Relaxed structures: WS2

In WS2, a fraction x of the S atoms was replaced by Te. Every composition used one cell of 9 atoms with 6 of these sites, and the atoms and the lattice relaxed.

WS2 (R3m), relaxed in rev-vdW-DF2 (VASP):
{"group": "R3m", "cell": {"a": 3.172, "c": 18.543}, "sites": [["S", "3a", 0, 0, 0.581], ["S", "3a", 0, 0, 0.751], ["W", "3a", 0, 0, 0.9993]]}

W3TeS5 (Cm), relaxed in rev-vdW-DF2 (VASP):
{"group": "Cm", "cell": {"a": 5.582, "b": 9.664, "c": 6.726, "beta": 105.55}, "sites": [["S", "2a", 0.0884, 0.5, 0.7624], ["S", "4b", 0.0873, 0.1675, 0.7517], ["S", "4b", 0.243, 0.1668, 0.2356], ["Te", "2a", 0.2622, 0.5, 0.2973], ["W", "2a", 0.3248, 0, 0.9945], ["W", "4b", 0.3351, 0.3305, 0.9947]]}

WTeS (Cm), relaxed in rev-vdW-DF2 (VASP):
{"group": "Cm", "cell": {"a": 5.771, "b": 9.972, "c": 7.049, "beta": 101.06}, "sites": [["S", "2a", 0.2158, 0.5, 0.205], ["S", "4b", 0.1153, 0.1663, 0.7823], ["Te", "2a", 0.101, 0.5, 0.7105], ["Te", "4b", 0.2308, 0.1674, 0.2768], ["W", "2a", 0.3332, 0, 0.9955], ["W", "4b", 0.3319, 0.3333, 0.9945]]}

W3Te5S (Cm), relaxed in rev-vdW-DF2 (VASP):
{"group": "Cm", "cell": {"a": 6.022, "b": 10.423, "c": 7.294, "beta": 105.35}, "sites": [["S", "2a", 0.2648, 0, 0.7837], ["Te", "2a", 0.4189, 0, 0.2737], ["Te", "4b", 0.2486, 0.3326, 0.7368], ["Te", "4b", 0.4149, 0.3341, 0.2513], ["W", "2a", 0.0148, 0, 0.9932], ["W", "4b", 0.4903, 0.1582, 0.9958]]}

WTe2 (R3m), relaxed in rev-vdW-DF2 (VASP):
{"group": "R3m", "cell": {"a": 3.541, "c": 21.285}, "sites": [["Te", "3a", 0, 0, 0.5805], ["Te", "3a", 0, 0, 0.7515], ["W", "3a", 0, 0, 0.9994]]}
